Relaxed structures: AgBiCr2O8

In AgBiCr2O8, one Cr atom in 8 (site 1 of 2) was replaced by V, Mo or W. All runs used one cell of 48 atoms, in which the atoms and the lattice relaxed.

AgBiCr2O8 (I-4), relaxed in r2SCAN:
{"group": "I-4", "cell": {"a": 5.07, "c": 11.623}, "sites": [["Ag", "2a", 0, 0, 0], ["Bi", "2d", 0, 0.5, 0.75], ["Cr", "2b", 0, 0, 0.5], ["Cr", "2c", 0, 0.5, 0.25], ["O", "8g", 0.1231, 0.7602, 0.5799], ["O", "8g", 0.1295, 0.2565, 0.1741]]}

AgBiCr2O8 (I-4), relaxed in r2SCAN+rVV10:
{"group": "I-4", "cell": {"a": 5.044, "c": 11.55}, "sites": [["Ag", "2a", 0, 0, 0], ["Bi", "2d", 0, 0.5, 0.75], ["Cr", "2b", 0, 0, 0.5], ["Cr", "2c", 0, 0.5, 0.25], ["O", "8g", 0.1253, 0.7596, 0.5802], ["O", "8g", 0.1296, 0.2554, 0.1734]]}

V substituting for Cr (site 1 of 2) in AgBiCr2O8 (I-4), 1 in 8, spin-polarized, relaxed in r2SCAN:
{"group": "I-4", "cell": {"a": 7.166, "c": 23.286}, "sites": [["Ag", "4e", 0, 0, 0.2472], ["Ag", "4f", 0, 0.5, 0.5005], ["Bi", "8g", 0.2418, 0.2542, 0.1281], ["Cr", "2a", 0, 0, 0], ["Cr", "2b", 0, 0, 0.5], ["Cr", "2d", 0, 0.5, 0.75], ["Cr", "8g", 0.2481, 0.249, 0.8748], ["O", "8g", 0.0545, 0.8168, 0.4603], ["O", "8g", 0.0545, 0.3166, 0.7105], ["O", "8g", 0.0575, 0.8179, 0.9603], ["O", "8g", 0.0583, 0.195, 0.8375], ["O", "8g", 0.06, 0.6933, 0.088], ["O", "8g", 0.0612, 0.3092, 0.2089], ["O", "8g", 0.0668, 0.1945, 0.336], ["O", "8g", 0.0692, 0.695, 0.5862], ["V", "2c", 0, 0.5, 0.25]]}

V substituting for Cr (site 1 of 2) in AgBiCr2O8 (I-4), 1 in 8, spin-polarized, relaxed in PBEsol:
{"group": "I-4", "cell": {"a": 7.131, "c": 23.116}, "sites": [["Ag", "4e", 0, 0, 0.2456], ["Ag", "4f", 0, 0.5, 0.5005], ["Bi", "8g", 0.2446, 0.2536, 0.1271], ["Cr", "2a", 0, 0, 0], ["Cr", "2b", 0, 0, 0.5], ["Cr", "2d", 0, 0.5, 0.75], ["Cr", "8g", 0.2493, 0.2498, 0.875], ["O", "8g", 0.0539, 0.3143, 0.7104], ["O", "8g", 0.0546, 0.8149, 0.4601], ["O", "8g", 0.0568, 0.8158, 0.96], ["O", "8g", 0.0584, 0.1956, 0.8372], ["O", "8g", 0.059, 0.3065, 0.209], ["O", "8g", 0.0606, 0.6924, 0.087], ["O", "8g", 0.0644, 0.1939, 0.3356], ["O", "8g", 0.0656, 0.695, 0.5859], ["V", "2c", 0, 0.5, 0.25]]}

V substituting for Cr (site 1 of 2) in AgBiCr2O8 (I-4), 1 in 8, spin-polarized, relaxed in r2SCAN+rVV10:
{"group": "I-4", "cell": {"a": 7.131, "c": 23.112}, "sites": [["Ag", "4e", 0, 0, 0.2462], ["Ag", "4f", 0, 0.5, 0.5003], ["Bi", "8g", 0.2438, 0.2536, 0.1271], ["Cr", "2a", 0, 0, 0], ["Cr", "2b", 0, 0, 0.5], ["Cr", "2d", 0, 0.5, 0.75], ["Cr", "8g", 0.2489, 0.2497, 0.8748], ["O", "8g", 0.0537, 0.315, 0.7104], ["O", "8g", 0.0547, 0.8159, 0.4601], ["O", "8g", 0.0574, 0.8169, 0.96], ["O", "8g", 0.0584, 0.1956, 0.8372], ["O", "8g", 0.0594, 0.3072, 0.2089], ["O", "8g", 0.0608, 0.6926, 0.0874], ["O", "8g", 0.0653, 0.1939, 0.3356], ["O", "8g", 0.067, 0.6948, 0.586], ["V", "2c", 0, 0.5, 0.25]]}

Mo substituting for Cr (site 1 of 2) in AgBiCr2O8 (I-4), 1 in 8, relaxed in r2SCAN:
{"group": "I-4", "cell": {"a": 7.21, "c": 23.253}, "sites": [["Ag", "4e", 0, 0, 0.2513], ["Ag", "4f", 0, 0.5, 0.0004], ["Bi", "8g", 0.2462, 0.7499, 0.8756], ["Cr", "2a", 0, 0, 0], ["Cr", "2b", 0, 0, 0.5], ["Cr", "2d", 0, 0.5, 0.75], ["Cr", "8g", 0.2466, 0.7516, 0.1247], ["Mo", "2c", 0, 0.5, 0.25], ["O", "8g", 0.056, 0.3193, 0.7099], ["O", "8g", 0.0572, 0.8187, 0.9603], ["O", "8g", 0.0572, 0.8191, 0.4601], ["O", "8g", 0.0594, 0.193, 0.8384], ["O", "8g", 0.06, 0.6952, 0.087], ["O", "8g", 0.0644, 0.3057, 0.2076], ["O", "8g", 0.0682, 0.2024, 0.3355], ["O", "8g", 0.0685, 0.6963, 0.5864]]}

Mo substituting for Cr (site 1 of 2) in AgBiCr2O8 (I-4), 1 in 8, relaxed in PBEsol:
{"group": "I-4", "cell": {"a": 7.17, "c": 23.124}, "sites": [["Ag", "4e", 0, 0, 0.2514], ["Ag", "4f", 0, 0.5, 0.0002], ["Bi", "8g", 0.2471, 0.7486, 0.8757], ["Cr", "2a", 0, 0, 0], ["Cr", "2b", 0, 0, 0.5], ["Cr", "2d", 0, 0.5, 0.75], ["Cr", "8g", 0.2466, 0.7508, 0.1246], ["Mo", "2c", 0, 0.5, 0.25], ["O", "8g", 0.0549, 0.3168, 0.7098], ["O", "8g", 0.0557, 0.816, 0.9602], ["O", "8g", 0.0561, 0.8166, 0.46], ["O", "8g", 0.0592, 0.6944, 0.0862], ["O", "8g", 0.0597, 0.1931, 0.8379], ["O", "8g", 0.0628, 0.3029, 0.2077], ["O", "8g", 0.0651, 0.2023, 0.3352], ["O", "8g", 0.0664, 0.6966, 0.586]]}

Mo substituting for Cr (site 1 of 2) in AgBiCr2O8 (I-4), 1 in 8, relaxed in r2SCAN+rVV10:
{"group": "I-4", "cell": {"a": 7.171, "c": 23.115}, "sites": [["Ag", "4e", 0, 0, 0.2515], ["Ag", "4f", 0, 0.5, 0.5], ["Bi", "8g", 0.247, 0.7488, 0.8757], ["Cr", "2a", 0, 0, 0], ["Cr", "2b", 0, 0, 0.5], ["Cr", "2d", 0, 0.5, 0.75], ["Cr", "8g", 0.2465, 0.7511, 0.1247], ["Mo", "2c", 0, 0.5, 0.25], ["O", "8g", 0.0551, 0.3178, 0.7097], ["O", "8g", 0.0563, 0.8171, 0.9602], ["O", "8g", 0.0563, 0.8176, 0.46], ["O", "8g", 0.0595, 0.6947, 0.0865], ["O", "8g", 0.0597, 0.193, 0.838], ["O", "8g", 0.0634, 0.304, 0.2075], ["O", "8g", 0.0661, 0.2023, 0.3353], ["O", "8g", 0.0675, 0.6964, 0.5861]]}

W substituting for Cr (site 1 of 2) in AgBiCr2O8 (I-4), 1 in 8, relaxed in r2SCAN:
{"group": "I-4", "cell": {"a": 7.217, "c": 23.242}, "sites": [["Ag", "4e", 0, 0, 0.2515], ["Ag", "4f", 0, 0.5, 0.0004], ["Bi", "8g", 0.2457, 0.7502, 0.8756], ["Cr", "2a", 0, 0, 0], ["Cr", "2b", 0, 0, 0.5], ["Cr", "2d", 0, 0.5, 0.75], ["Cr", "8g", 0.2459, 0.7521, 0.1247], ["O", "8g", 0.0557, 0.3195, 0.7098], ["O", "8g", 0.0571, 0.8188, 0.9603], ["O", "8g", 0.0571, 0.8193, 0.4601], ["O", "8g", 0.0585, 0.1928, 0.8386], ["O", "8g", 0.0594, 0.6956, 0.087], ["O", "8g", 0.0653, 0.3051, 0.2073], ["O", "8g", 0.0693, 0.2038, 0.3351], ["O", "8g", 0.0695, 0.6967, 0.5864], ["W", "2c", 0, 0.5, 0.25]]}

W substituting for Cr (site 1 of 2) in AgBiCr2O8 (I-4), 1 in 8, relaxed in PBEsol:
{"group": "I-4", "cell": {"a": 7.177, "c": 23.116}, "sites": [["Ag", "4e", 0, 0, 0.2518], ["Ag", "4f", 0, 0.5, 0.0003], ["Bi", "8g", 0.2467, 0.7487, 0.8758], ["Cr", "2a", 0, 0, 0], ["Cr", "2b", 0, 0, 0.5], ["Cr", "2d", 0, 0.5, 0.75], ["Cr", "8g", 0.246, 0.7511, 0.1246], ["O", "8g", 0.0545, 0.3169, 0.7097], ["O", "8g", 0.0555, 0.8161, 0.9602], ["O", "8g", 0.056, 0.8168, 0.46], ["O", "8g", 0.0587, 0.6948, 0.0862], ["O", "8g", 0.059, 0.193, 0.8381], ["O", "8g", 0.0636, 0.302, 0.2073], ["O", "8g", 0.0658, 0.2039, 0.3349], ["O", "8g", 0.0673, 0.6972, 0.586], ["W", "2c", 0, 0.5, 0.25]]}

W substituting for Cr (site 1 of 2) in AgBiCr2O8 (I-4), 1 in 8, relaxed in r2SCAN+rVV10:
{"group": "I-4", "cell": {"a": 7.179, "c": 23.103}, "sites": [["Ag", "4e", 0, 0, 0.2514], ["Ag", "4f", 0, 0.5, 0.0003], ["Bi", "8g", 0.2464, 0.7489, 0.8757], ["Cr", "2a", 0, 0, 0], ["Cr", "2b", 0, 0, 0.5], ["Cr", "2d", 0, 0.5, 0.75], ["Cr", "8g", 0.2459, 0.7516, 0.1247], ["O", "8g", 0.0548, 0.3179, 0.7097], ["O", "8g", 0.0562, 0.8172, 0.9602], ["O", "8g", 0.0562, 0.8177, 0.46], ["O", "8g", 0.0589, 0.695, 0.0865], ["O", "8g", 0.059, 0.1927, 0.8381], ["O", "8g", 0.0643, 0.3034, 0.2072], ["O", "8g", 0.0672, 0.2036, 0.335], ["O", "8g", 0.0685, 0.6967, 0.5861], ["W", "2c", 0, 0.5, 0.25]]}
